Relaxed structures: Si3GeO8

In Si3GeO8, every Si atom was replaced by C, Ti or Sn. Each began in the structure of Si3GeO8, and the atoms and the lattice relaxed within its symmetry.

Si3GeO8 (C2), relaxed in SCAN (GPAW):
{"group": "C2", "cell": {"a": 7.025, "b": 7.02, "c": 6.881, "beta": 90.19}, "sites": [["Ge", "2b", 0, 0.6883, 0.5], ["O", "4c", 0.046, 0.8213, 0.2913], ["O", "4c", 0.0604, 0.184, 0.1857], ["O", "4c", 0.1747, 0.4483, 0.9321], ["O", "4c", 0.1972, 0.5448, 0.5511], ["Si", "2a", 0, 0.3135, 0], ["Si", "4c", 0.1869, 0.0007, 0.2481]]}

GeC3O8 (C2), relaxed in SCAN (GPAW):
{"group": "C2", "cell": {"a": 5.893, "b": 5.881, "c": 6.057, "beta": 90.13}, "sites": [["C", "2a", 0, 0.3174, 0], ["C", "4c", 0.1787, 0.9936, 0.2189], ["Ge", "2b", 0, 0.6997, 0.5], ["O", "4c", 0.0339, 0.8151, 0.2345], ["O", "4c", 0.0432, 0.199, 0.1904], ["O", "4c", 0.1814, 0.4741, 0.96], ["O", "4c", 0.2234, 0.5096, 0.5738]]}

Ti3GeO8 (C2), relaxed in PBEsol (VASP):
{"group": "C2", "cell": {"a": 8.249, "b": 8.25, "c": 8.249, "beta": 90.01}, "sites": [["Ge", "2b", 0, 0.7483, 0.5], ["O", "4c", 0.1209, 0.1262, 0.1323], ["O", "4c", 0.121, 0.6259, 0.622], ["O", "4c", 0.1236, 0.8705, 0.3805], ["O", "4c", 0.1301, 0.3773, 0.8769], ["Ti", "2a", 0, 0.2518, 0], ["Ti", "4c", 0.2483, 0, 0.2569]]}
